Relaxed structures: ZrNbNi2Ge4

One point defect at a time was put into ZrNbNi2Ge4: Ni vacancy; Ge vacancy (site 1 of 3). The perfect cell has 32 atoms. Its lattice was held, and the atoms relaxed.

ZrNbNi2Ge4 (P4mm), spin-polarized, relaxed in r2SCAN+rVV10:
{"group": "P4mm", "cell": {"a": 3.7, "c": 8.967}, "sites": [["Ge", "1a", 0, 0, 0.5655], ["Ge", "1b", 0.5, 0.5, 0.8948], ["Ge", "2c", 0, 0.5, 0.2455], ["Nb", "1b", 0.5, 0.5, 0.4747], ["Ni", "2c", 0, 0.5, 0.732], ["Zr", "1a", 0, 0, 0.0021]]}

A neutral Ni vacancy in ZrNbNi2Ge4 (P4mm), 32-atom cell, spin-polarized, relaxed in r2SCAN (doubtful: the result may have an error that comes from the set-up or the analysis):
{"group": "Imm2", "cell": {"a": 7.418, "b": 7.418, "c": 18.01}, "sites": [["Ge", "2a", 0, 0, 0.3784], ["Ge", "2a", 0, 0, 0.8757], ["Ge", "2b", 0, 0.5, 0.3766], ["Ge", "2b", 0, 0.5, 0.8763], ["Ge", "4c", 0.2301, 0, 0.0627], ["Ge", "4c", 0.2488, 0, 0.5517], ["Ge", "4d", 0, 0.2363, 0.2087], ["Ge", "4d", 0, 0.2487, 0.7185], ["Ge", "8e", 0.2481, 0.2514, 0.377], ["Nb", "4c", 0.2454, 0.5, 0.2612], ["Nb", "4c", 0.2483, 0, 0.2627], ["Ni", "2a", 0, 0, 0.6344], ["Ni", "2b", 0, 0.5, 0.1327], ["Ni", "2b", 0, 0.5, 0.6339], ["Ni", "8e", 0.2429, 0.2429, 0.6343], ["Zr", "4d", 0, 0.2489, 0.9977], ["Zr", "4d", 0, 0.2571, 0.501]]}

A neutral Ni vacancy in ZrNbNi2Ge4 (P4mm), 32-atom cell, spin-polarized, relaxed in PBEsol (doubtful: the result may have an error that comes from the set-up or the analysis):
{"group": "Imm2", "cell": {"a": 7.404, "b": 7.404, "c": 17.695}, "sites": [["Ge", "2a", 0, 0, 0.3792], ["Ge", "2a", 0, 0, 0.8759], ["Ge", "2b", 0, 0.5, 0.3769], ["Ge", "2b", 0, 0.5, 0.8765], ["Ge", "4c", 0.2284, 0, 0.0629], ["Ge", "4c", 0.2493, 0, 0.5492], ["Ge", "4d", 0, 0.2361, 0.2085], ["Ge", "4d", 0, 0.2495, 0.72], ["Ge", "8e", 0.2478, 0.2515, 0.3774], ["Nb", "4c", 0.2454, 0.5, 0.26], ["Nb", "4c", 0.2468, 0, 0.2617], ["Ni", "2a", 0, 0, 0.634], ["Ni", "2b", 0, 0.5, 0.1318], ["Ni", "2b", 0, 0.5, 0.6347], ["Ni", "8e", 0.2412, 0.2409, 0.6339], ["Zr", "4d", 0, 0.2487, 0.9986], ["Zr", "4d", 0, 0.2591, 0.503]]}

A neutral Ni vacancy in ZrNbNi2Ge4 (P4mm), 32-atom cell, spin-polarized, relaxed in r2SCAN+rVV10 (doubtful: the result may have an error that comes from the set-up or the analysis):
{"group": "Imm2", "cell": {"a": 7.4, "b": 7.4, "c": 17.934}, "sites": [["Ge", "2a", 0, 0, 0.3786], ["Ge", "2a", 0, 0, 0.8758], ["Ge", "2b", 0, 0.5, 0.3766], ["Ge", "2b", 0, 0.5, 0.8763], ["Ge", "4c", 0.23, 0, 0.0627], ["Ge", "4c", 0.2487, 0, 0.5513], ["Ge", "4d", 0, 0.2361, 0.2087], ["Ge", "4d", 0, 0.2486, 0.7189], ["Ge", "8e", 0.2481, 0.2514, 0.3771], ["Nb", "4c", 0.2453, 0.5, 0.261], ["Nb", "4c", 0.2482, 0, 0.2625], ["Ni", "2a", 0, 0, 0.6343], ["Ni", "2b", 0, 0.5, 0.1326], ["Ni", "2b", 0, 0.5, 0.6341], ["Ni", "8e", 0.2426, 0.2426, 0.6342], ["Zr", "4d", 0, 0.2489, 0.9979], ["Zr", "4d", 0, 0.2574, 0.5013]]}

A neutral Ge vacancy (site 1 of 3) in ZrNbNi2Ge4 (P4mm), 32-atom cell, spin-polarized, relaxed in r2SCAN:
{"group": "I4mm", "cell": {"a": 7.418, "c": 18.01}, "sites": [["Ge", "2a", 0, 0, 0.718], ["Ge", "4b", 0, 0.5, 0.2153], ["Ge", "8c", 0.2462, 0.2462, 0.0548], ["Ge", "8d", 0, 0.248, 0.3739], ["Ge", "8d", 0, 0.2511, 0.876], ["Nb", "8c", 0.2452, 0.2452, 0.7599], ["Ni", "8d", 0, 0.2368, 0.141], ["Ni", "8d", 0, 0.2493, 0.6326], ["Zr", "2a", 0, 0, 0.4987], ["Zr", "2a", 0, 0, 0.9986], ["Zr", "4b", 0, 0.5, 0.4996]]}

A neutral Ge vacancy (site 1 of 3) in ZrNbNi2Ge4 (P4mm), 32-atom cell, spin-polarized, relaxed in PBEsol:
{"group": "I4mm", "cell": {"a": 7.404, "c": 17.695}, "sites": [["Ge", "2a", 0, 0, 0.7184], ["Ge", "4b", 0, 0.5, 0.2168], ["Ge", "8c", 0.247, 0.247, 0.0525], ["Ge", "8d", 0, 0.248, 0.3747], ["Ge", "8d", 0, 0.2509, 0.8766], ["Nb", "8c", 0.2464, 0.2464, 0.7587], ["Ni", "8d", 0, 0.2363, 0.1403], ["Ni", "8d", 0, 0.2516, 0.6327], ["Zr", "2a", 0, 0, 0.001], ["Zr", "2a", 0, 0, 0.5007], ["Zr", "4b", 0, 0.5, 0.0013]]}

A neutral Ge vacancy (site 1 of 3) in ZrNbNi2Ge4 (P4mm), 32-atom cell, spin-polarized, relaxed in r2SCAN+rVV10:
{"group": "I4mm", "cell": {"a": 7.4, "c": 17.934}, "sites": [["Ge", "2a", 0, 0, 0.7182], ["Ge", "4b", 0, 0.5, 0.2156], ["Ge", "8c", 0.2463, 0.2463, 0.0544], ["Ge", "8d", 0, 0.248, 0.3741], ["Ge", "8d", 0, 0.2511, 0.876], ["Nb", "8c", 0.2458, 0.2458, 0.7596], ["Ni", "8d", 0, 0.2366, 0.141], ["Ni", "8d", 0, 0.2494, 0.6326], ["Zr", "2a", 0, 0, 0.499], ["Zr", "2a", 0, 0, 0.9988], ["Zr", "4b", 0, 0.5, 0.4998]]}
